Crystal record: SnGeS2 (P4/mmm)

This crystal was modelled from SnGeTe2 (P4/mmm; itself made from GeTe by substitution) by replacing Te by S.

We optimised the atoms and lattice with plane-wave PBEsol in GPAW, keeping the symmetry. For comparison we relaxed it with the machine-learned potential PET-MAD-S 1.6.

Computing times, on virtual CPUs of a shared server
Method | k-points | One run
PBEsol (GPAW) | 8×8×6 | 60 s on 2 CPUs
LAK (VASP) | 8×8×6 | not given
PET-MAD-S 1.6 | n/a | under 1 s on 1 CPU
One run is the wall time to compute the 4-atom cell from scratch, at fixed geometry with those k-points, plus any analysis of its bands, orbitals and charges, which differs between methods.

A machine-learned potential finds that this structure, once disturbed, distorts and gains at least 69 meV per atom. The formation energy's elemental references include the S8 molecule.

Formation energy (eV/atom): PBEsol gives −0.340, PET-MAD-S 1.6 gives −0.265
Volume per atom (Å³): PBEsol gives 21.36, PET-MAD-S 1.6 gives 22.45
Bulk modulus (GPa): PET-MAD-S 1.6 gives 56
Shear modulus (GPa): PET-MAD-S 1.6 gives 30
Debye temperature from elasticity (K): PET-MAD-S 1.6 gives 297
Highest TO phonon at Γ (cm⁻¹): PBEsol gives 176, PET-MAD-S 1.6 gives 118

It has no band gap in PBEsol.

The polar vibrations of monochalcogenides of Ge, Sn or Pb are sensitive to the pseudopotential, the basis and, with a narrow gap or none, the k-mesh. Under one functional, two programs can differ on them by tens of cm⁻¹, and even on whether the cell is stable, so a difference between methods needn't come from the functional. At 0 K, PBEsol finds it unstable, with imaginary vibration at the zone centre (down to 139i cm⁻¹).

The crystal is tetragonal (P4/mmm). Its primitive cell in POSCAR format:
SnGeS2
1.0
3.9241 0 0
0 3.9241 0
0 0 5.5475
Ge Sn S
1 1 2
Direct
0.5 0.5 0.5
0 0 0
0 0 0.5
0.5 0.5 0

Sn has 6 S at 2.77 Å; Ge has 6 S at 2.77 Å.